Relaxed structures: Pt2CuZn

Films of Pt2CuZn with (110) faces were cut to different thicknesses. Each has the bulk's composition, and bare surfaces. The in-plane lattice was held at the bulk's, and all atoms relaxed.

The (110) surface of Pt2CuZn (Fm-3m), 4.2 Å film, relaxed in PBEsol (VASP):
8
Lattice="4.2453 0 0 0 6.0038 0 0 0 15.1225" pbc="T T F"
Zn 2.123 0 6.317
Cu 2.123 3.002 6.388
Pt 0 1.533 6.644
Pt 0 4.471 6.644
Pt 2.123 1.469 8.478
Pt 2.123 4.535 8.478
Cu 0 0 8.734
Zn 0 3.002 8.805

The (110) surface of Pt2CuZn (Fm-3m), 6.4 Å film, relaxed in PBEsol (VASP):
12
Lattice="4.2453 0 0 0 6.0038 0 0 0 17.2449" pbc="T T F"
Zn 2.123 0 6.418
Cu 2.123 3.002 6.438
Pt 0 1.515 6.579
Pt 0 4.489 6.579
Cu 0 0 8.622
Pt 2.123 1.498 8.622
Zn 0 3.002 8.622
Pt 2.123 4.506 8.622
Pt 0 1.515 10.666
Pt 0 4.489 10.666
Zn 2.123 0 10.827
Cu 2.123 3.002 10.807

The (110) surface of Pt2CuZn (Fm-3m), 8.5 Å film, relaxed in PBEsol (VASP):
16
Lattice="4.2453 0 0 0 6.0038 0 0 0 19.3674" pbc="T T F"
Zn 2.123 0 6.352
Cu 2.123 3.002 6.383
Pt 0 1.524 6.625
Pt 0 4.479 6.625
Pt 2.123 1.507 8.543
Pt 2.123 4.497 8.543
Cu 0 0 8.687
Zn 0 3.002 8.734
Zn 2.123 0 10.633
Cu 2.123 3.002 10.68
Pt 0 1.495 10.824
Pt 0 4.509 10.824
Pt 2.123 1.477 12.743
Pt 2.123 4.526 12.743
Cu 0 0 12.985
Zn 0 3.002 13.016
